Relaxed structures: ZnGeCSe

One point defect at a time was put into ZnGeCSe: Se-on-C antisite; Cu interstitial. The perfect cell has 32 atoms. Its lattice was held, and the atoms relaxed.

A neutral Se-on-C antisite in ZnGeCSe (I212121), 32-atom cell, relaxed in PBEsol (GPAW):
32
Lattice="5.1042 4.9218 0 -5.1042 4.9218 0 0 -4.9218 10.6098" pbc="T T T"
Se 1.361 2.465 0.038
Se 3.906 4.895 0.041
Se 1.264 7.52 0.04
Se -1.364 4.997 0.097
Ge 0.084 1.214 1.736
Ge 0.077 6.163 1.688
Zn 2.642 3.694 1.844
Zn -2.495 3.685 1.893
C 1.249 4.921 2.601
C 1.249 0 2.704
C -1.093 2.461 2.652
C -1.093 7.383 2.652
Zn -2.495 1.237 3.411
Zn 2.642 1.228 3.461
Ge 0.077 -1.241 3.617
Ge 0.084 3.707 3.569
Se -1.364 -0.075 5.208
Se -3.84 2.324 5.265
Se 1.361 2.457 5.267
Se -1.198 4.949 5.264
Zn -0.337 1.521 6.646
Ge -2.458 3.577 6.772
Ge 2.538 3.7 7.023
Zn -0.026 6.144 7.155
C 3.685 2.43 7.947
C -3.749 0 7.957
Se 0.997 0 7.957
C -1.42 2.492 7.968
Zn -0.026 3.699 8.76
Ge -2.566 1.222 8.892
Ge 2.646 1.345 9.142
Zn -0.337 -1.521 9.269

A neutral Cu interstitial in ZnGeCSe (I212121), 32-atom cell, relaxed in PBEsol (GPAW):
33
Lattice="5.1042 4.9218 0 -5.1042 4.9218 0 0 -4.9218 10.6098" pbc="T T T"
Se 1.285 2.487 0.001
Se 3.828 4.841 0
Se -1.276 4.88 0
Ge -0.008 1.21 1.616
Ge -0.027 6.156 1.662
Zn -2.587 3.699 1.788
Zn 2.527 3.685 1.825
C 1.151 0.012 2.628
C -1.211 2.423 2.575
C -1.188 7.38 2.64
C 1.127 4.907 2.655
Zn -2.563 1.24 3.419
Zn 2.522 1.246 3.451
Ge -0.034 -1.21 3.575
Ge -0.07 3.637 3.553
Se -1.249 0.022 5.335
Se 1.276 2.436 5.305
Se -3.828 2.55 5.305
Se -1.303 4.944 5.275
Cu 1.276 5.03 5.305
Ge -2.518 3.712 7.035
Ge 2.622 3.637 7.056
Zn 0.03 1.246 7.158
Zn 0.011 6.162 7.191
C -3.679 -0.015 7.955
C 1.401 0.012 7.982
C 3.763 2.423 8.035
C -1.364 2.458 7.97
Zn 0.035 -1.223 8.822
Zn 0.026 3.685 8.785
Ge -2.526 1.234 8.948
Ge 2.56 1.21 8.994
Se 1.267 2.487 10.608
